Relaxed structures: VRuRhZn

Films of VRuRhZn with (110) faces were cut to different thicknesses. Each has the bulk's composition, and bare surfaces. The in-plane lattice was held at the bulk's, and all atoms relaxed.

VRuRhZn (F-43m), relaxed in PBEsol:
{"group": "F-43m", "cell": {"a": 5.934}, "sites": [["Rh", "4d", 0.25, 0.25, 0.75], ["Ru", "4c", 0.25, 0.25, 0.25], ["V", "4a", 0, 0, 0], ["Zn", "4b", 0, 0, 0.5]]}

VRuRhZn (F-43m), relaxed in r2SCAN+SOC:
{"group": "F-43m", "cell": {"a": 5.961}, "sites": [["Rh", "4d", 0.25, 0.25, 0.75], ["Ru", "4c", 0.25, 0.25, 0.25], ["V", "4a", 0, 0, 0], ["Zn", "4b", 0, 0, 0.5]]}

The (110) surface of VRuRhZn (F-43m), 4.2 Å film, relaxed in r2SCAN:
8
Lattice="5.9606 0 0 0 4.2148 0 0 0 15.0979" pbc="T T F"
Zn 0.032 2.107 6.166
Rh 1.551 0 6.558
Ru 4.472 0 6.581
V 2.885 2.107 6.822
V 5.865 0 8.276
Ru 1.492 2.107 8.517
Rh 4.531 2.107 8.54
Zn 3.013 0 8.932

The (110) surface of VRuRhZn (F-43m), 4.2 Å film, relaxed in PBEsol:
8
Lattice="5.9339 0 0 0 4.1959 0 0 0 15.0979" pbc="T T F"
Zn 0.029 2.098 6.168
Rh 1.545 0 6.561
Ru 4.444 0 6.587
V 2.882 2.098 6.822
V 5.849 0 8.275
Ru 1.477 2.098 8.511
Rh 4.512 2.098 8.537
Zn 2.996 0 8.93

The (110) surface of VRuRhZn (F-43m), 4.2 Å film, relaxed in r2SCAN+SOC:
8
Lattice="5.9609 0 0 0 4.215 0 0 0 15.0979" pbc="T T F"
Zn 0.031 2.108 6.17
Rh 1.55 0 6.558
Ru 4.47 0 6.582
V 2.89 2.108 6.819
V 5.871 0 8.279
Ru 1.489 2.108 8.516
Rh 4.53 2.108 8.54
Zn 3.012 0 8.928

The (110) surface of VRuRhZn (F-43m), 6.3 Å film, relaxed in r2SCAN:
12
Lattice="5.9606 0 0 0 4.2148 0 0 0 17.1959" pbc="T T F"
Zn 0.02 2.107 6.109
Rh 1.465 0 6.578
Ru 4.512 0 6.599
V 2.979 2.107 6.706
Zn 2.967 0 8.598
V 5.955 0 8.598
Ru 1.395 2.107 8.598
Rh 4.515 2.107 8.598
V 2.979 2.107 10.49
Rh 1.465 0 10.617
Ru 4.512 0 10.597
Zn 0.02 2.107 11.087

The (110) surface of VRuRhZn (F-43m), 6.3 Å film, relaxed in PBEsol:
12
Lattice="5.9339 0 0 0 4.1959 0 0 0 17.1959" pbc="T T F"
Zn 0.02 2.098 6.103
Rh 1.452 0 6.589
Ru 4.498 0 6.611
V 2.965 2.098 6.719
Zn 2.952 0 8.598
V 5.927 0 8.598
Ru 1.387 2.098 8.598
Rh 4.498 2.098 8.598
V 2.965 2.098 10.477
Rh 1.452 0 10.607
Ru 4.498 0 10.585
Zn 0.02 2.098 11.093

The (110) surface of VRuRhZn (F-43m), 6.3 Å film, relaxed in r2SCAN+SOC:
12
Lattice="5.9609 0 0 0 4.215 0 0 0 17.1959" pbc="T T F"
Zn 0.02 2.108 6.112
Rh 1.464 0 6.578
Ru 4.511 0 6.598
V 2.98 2.108 6.703
Zn 2.968 0 8.598
V 5.955 0 8.598
Ru 1.397 2.108 8.598
Rh 4.516 2.108 8.598
V 2.98 2.108 10.492
Rh 1.464 0 10.617
Ru 4.511 0 10.598
Zn 0.02 2.108 11.083

The (110) surface of VRuRhZn (F-43m), 8.4 Å film, relaxed in r2SCAN:
16
Lattice="5.9606 0 0 0 4.2148 0 0 0 19.2938" pbc="T T F"
Zn 0.024 2.107 6.14
Rh 1.467 0 6.571
Ru 4.533 0 6.602
V 2.977 2.107 6.658
V 5.941 0 8.549
Ru 1.445 2.107 8.544
Zn 2.973 0 8.613
Rh 4.482 2.107 8.569
Rh 1.502 0 10.725
Ru 4.425 0 10.75
V 2.961 2.107 10.745
Zn 5.953 2.107 10.681
V 5.957 0 12.636
Ru 1.553 2.107 12.692
Rh 4.448 2.107 12.723
Zn 3.004 0 13.154

The (110) surface of VRuRhZn (F-43m), 8.4 Å film, relaxed in PBEsol:
16
Lattice="5.9339 0 0 0 4.1959 0 0 0 19.2938" pbc="T T F"
Zn 0.025 2.098 6.13
Rh 1.455 0 6.585
Ru 4.523 0 6.621
V 2.964 2.098 6.675
Ru 1.433 2.098 8.543
Zn 2.958 0 8.616
V 5.913 0 8.571
Rh 4.465 2.098 8.572
Rh 1.498 0 10.722
V 2.946 2.098 10.723
Zn 5.925 2.098 10.678
Ru 4.4 0 10.751
V 5.931 0 12.619
Ru 1.556 2.098 12.673
Rh 4.422 2.098 12.709
Zn 2.992 0 13.164

The (110) surface of VRuRhZn (F-43m), 8.4 Å film, relaxed in r2SCAN+SOC:
16
Lattice="5.9609 0 0 0 4.215 0 0 0 19.2938" pbc="T T F"
Zn 0.024 2.108 6.14
Rh 1.467 0 6.571
Ru 4.533 0 6.602
V 2.978 2.108 6.656
Ru 1.445 2.108 8.543
Zn 2.973 0 8.613
V 5.941 0 8.551
Rh 4.482 2.108 8.568
Rh 1.502 0 10.726
V 2.96 2.108 10.742
Zn 5.954 2.108 10.681
Ru 4.426 0 10.75
V 5.959 0 12.638
Ru 1.553 2.108 12.692
Rh 4.447 2.108 12.722
Zn 3.004 0 13.154
